Tetragonal Zr3NbPd2 from first principles

The starting structure is a calculated one from the Alexandria database (agm003439194).

Method
The geometry is from PBEsol (our DFT code, 420 eV cutoff) under symmetry constraints. Values from the hybrid HSE06 (our DFT code) follow a separate relaxation.

Computing times, on virtual CPUs of a shared AMD EPYC server
Method | k-points | One run
PBEsol (our DFT code) | 11×11×4 | 29 s on 1 CPU
r2SCAN (our DFT code) | 11×11×4 | 43 s on 1 CPU
r2SCAN-L (VASP) | 11×11×4 | not given
HSE06 (our DFT code) | 9×9×3 | 40 s on 4 CPUs
One run is the wall time to compute the 6-atom cell from scratch, at fixed geometry with those k-points, plus any analysis of its bands, orbitals and charges, which differs between methods.

The plasma energy is the unscreened one, from the bands' slopes on the Fermi surface, which was sampled on a fine grid of its own, and not on the k-mesh. It is not the plasmon's energy, which is shifted by transitions between bands. Among metals that have been measured, Drude fits to optical data mostly come within 10% of such values for simple and noble metals. They are up to about 40% lower for transition metals and their compounds, and lower still for strongly correlated ones. The mean over directions is a root mean square. The product ρλ of resistivity and mean free path follows from the Fermi surface alone, which was sampled on a fine grid of its own, and not on the k-mesh. It assumes one mean free path λ for all electrons, and gives neither ρ nor λ by itself. The smaller it is, the less resistivity a thin film's or wire's surfaces add. As a guide to real films it is rough: among metals that have been measured, fits to resistivity against thickness match it for some, and are larger for most, at times tenfold. The mean over directions is a harmonic one, and can be far from the value in any one direction: here the values in the basal plane and along c differ by a factor of up to 1.5. HSE06 tends to make a metal's bands too wide and its moments too large, so a GGA is often nearer to measurement.

Structure
The crystal is tetragonal (P4/mmm). Its primitive cell in fractional coordinates:
a, b, c = 3.37, 3.37, 9.77 Å; α, β, γ = 90°, 90°, 90°
Zr 0 0 0
Zr 0 0 0.332
Zr 0 0 0.668
Nb 0.5 0.5 0.5
Pd 0.5 0.5 0.158
Pd 0.5 0.5 0.842

Properties
Property | Method and value
Formation energy (eV/atom) | PBEsol gives −0.411, HSE06 gives −0.448
Volume per atom (Å³) | PBEsol gives 18.49, HSE06 gives 19.11
Drude plasma energy (mean over directions), in eV | PBEsol gives 4.62
Resistivity times mean free path, ρλ (mean over directions), in 10⁻¹⁶ Ω m² | PBEsol gives 8.9

It has no band gap in PBEsol. It has none in HSE06 either.

Stability
At 0 K, PBEsol finds an imaginary vibration in a supercell of 192 atoms, which may only come from too few k-points, though PBEsol in the program VASP finds no imaginary vibration at the zone centre.